Relaxed structures: ZrS2

Biaxial strain was applied to ZrS2 in the (010) plane. Positive strain is tensile. The atoms and the rest of the lattice relaxed, so that the only stress is the imposed one.

ZrS2 (P21/c), -1.6% biaxial strain in the (010) plane, relaxed in PBEsol (GPAW):
{"group": "P2_1/c", "cell": {"a": 5.937, "b": 6.415, "c": 6.193, "beta": 99.24}, "sites": [["S", "4e", 0.0866, 0.1241, 0.8021], ["S", "4e", 0.4178, 0.7272, 0.9967], ["Zr", "4e", 0.29, 0.0585, 0.1983]]}

ZrS2 (P21/c), -0.8% biaxial strain in the (010) plane, relaxed in PBEsol (GPAW):
{"group": "P2_1/c", "cell": {"a": 5.985, "b": 6.378, "c": 6.243, "beta": 99.24}, "sites": [["S", "4e", 0.0836, 0.1293, 0.8089], ["S", "4e", 0.4188, 0.7288, 0.9953], ["Zr", "4e", 0.2906, 0.06, 0.2]]}

ZrS2 (P21/c), +0.8% biaxial strain in the (010) plane, relaxed in PBEsol (GPAW):
{"group": "P2_1/c", "cell": {"a": 6.081, "b": 6.299, "c": 6.344, "beta": 99.24}, "sites": [["S", "4e", 0.0775, 0.1416, 0.8234], ["S", "4e", 0.4212, 0.7323, 0.9922], ["Zr", "4e", 0.2917, 0.0625, 0.2034]]}

ZrS2 (P21/c), +1.6% biaxial strain in the (010) plane, relaxed in PBEsol (GPAW):
{"group": "P2_1/c", "cell": {"a": 6.13, "b": 6.26, "c": 6.394, "beta": 99.24}, "sites": [["S", "4e", 0.0747, 0.1476, 0.8299], ["S", "4e", 0.4229, 0.7338, 0.9908], ["Zr", "4e", 0.2917, 0.0632, 0.2046]]}

ZrS2 (P21/c), +1.6% biaxial strain in the (010) plane, other dimensions held, relaxed in PBEsol (GPAW):
{"group": "P2_1/c", "cell": {"a": 6.13, "b": 6.338, "c": 6.394, "beta": 99.24}, "sites": [["S", "4e", 0.0753, 0.1473, 0.8297], ["S", "4e", 0.4249, 0.7339, 0.9904], ["Zr", "4e", 0.2907, 0.0622, 0.2049]]}
